WHf2SiO8 (P2)

This crystal was modelled from SnGe2SiO8 (P2; itself made from GeO2 by substitution) by replacing Ge by Hf, then replacing Sn by W.

We optimised the atoms and lattice with plane-wave PBE in VASP, keeping the symmetry. For comparison we relaxed it with the machine-learned potential CHGNet 0.3.0 and MS2 (VASP).

Computing times, on virtual CPUs of a shared server
Method | k-points | One run
PBE (VASP) | 7×6×6 | 5.4 min on 2 CPUs
MS2 (VASP) | 7×6×6 | 2.3 min on 8 CPUs
CHGNet 0.3.0 | n/a | under 1 s on 1 CPU
One run is the wall time to compute the 12-atom cell from scratch, at fixed geometry with those k-points, plus any analysis of its bands, orbitals and charges, which differs between methods.

The density of states is a broadened average over interpolated bands, and can be 20% or more from the value at the Fermi level itself.

The crystal is monoclinic (P2). Its primitive cell in extended XYZ format, in Å:
12
Lattice="4.6114 0 0.1542 0 5.5111 0 0.1648 0 5.1709" pbc="T T T"
O 3.589 0.724 4.514
O 1.482 2.086 3.727
O 3.295 2.086 1.598
O 1.188 0.724 0.811
O 3.628 4.885 1.955
O 1.325 3.298 0.884
O 3.451 3.298 4.441
O 1.148 4.885 3.37
Si 2.306 1.886 0.077
Hf 0 4.603 0
Hf 0.082 1.057 2.585
W 2.388 3.533 2.663

Formation energy (eV/atom): PBE gives −2.728, MS2 gives −2.854
Volume per atom (Å³): PBE gives 10.94, CHGNet 0.3.0 gives 11.20, MS2 gives 10.60
Bulk modulus (GPa): CHGNet 0.3.0 gives 196
Density of states within 0.4 eV of E_F (states/eV per atom): PBE gives 0.42, MS2 gives 0.41

It has no band gap in PBE, and the states at the Fermi level are mainly W d.

At 0 K, CHGNet 0.3.0 finds no imaginary vibration in a supercell of 48 atoms.